RbYV2O6 (P4/mmm)

The starting structure is that of SrVO3 (Pm-3m), with Sr replaced by equal parts of Rb and Y in one ordered arrangement.

Method
We optimised the atoms and lattice with plane-wave PBE, keeping the symmetry. For comparison we relaxed it with the machine-learned potential PET-OMat-S.

Computing times, on virtual CPUs of a shared Intel Xeon (Granite Rapids) server
Method | k-points | One run
PBE | 8×8×4 | 1.9 min on 1 CPU
r2SCAN | 8×8×4 | 3.5 min on 1 CPU
HSE06 | 5×5×2 | 3.4 min on 2 CPUs
PET-OMat-S | n/a | under 1 s on 1 CPU
One run is the wall time to compute the 10-atom cell from scratch, at fixed geometry with those k-points, plus any analysis of its bands, orbitals and charges, which differs between methods.

A machine-learned potential finds that this structure, once disturbed, distorts and gains at least 24 meV per atom. The density of states is a broadened average over interpolated bands, and can be 20% or more from the value at the Fermi level itself. Bulk RbYV2O6 was computed with parallel spins. At its relaxed geometry under PBE, the lower of two antiparallel starts ends within 15 meV per magnetic atom, so the true order is left open.

Properties
Property | Method and value
Formation energy (eV/atom) | PBE gives −2.507
Spin moment per atom (μB) | PBE gives 0.19
Volume per atom (Å³) | PBE gives 11.44, PET-OMat-S gives 11.85
Bulk modulus (GPa) | PET-OMat-S gives 166
Density of states at E_F (states/eV per atom) | PBE gives 0.31

It has no band gap in PBE, and the states at the Fermi level are mainly V d.

Stability
At 0 K, PET-OMat-S finds it unstable, with imaginary vibration at the zone centre (down to 177i cm⁻¹).

Structure
data_RbYV2O6
_symmetry_space_group_name_H-M 'P4/mmm'
_symmetry_Int_Tables_number 123
_cell_length_a 3.878
_cell_length_b 3.878
_cell_length_c 7.605
_cell_angle_alpha 90
_cell_angle_beta 90
_cell_angle_gamma 90
loop_
_atom_site_label
_atom_site_fract_x
_atom_site_fract_y
_atom_site_fract_z
O1 0 0.5 0.2205
O2 0.5 0.5 0
O3 0.5 0.5 0.5
V1 0.5 0.5 0.2507
Rb1 0 0 0.5
Y1 0 0 0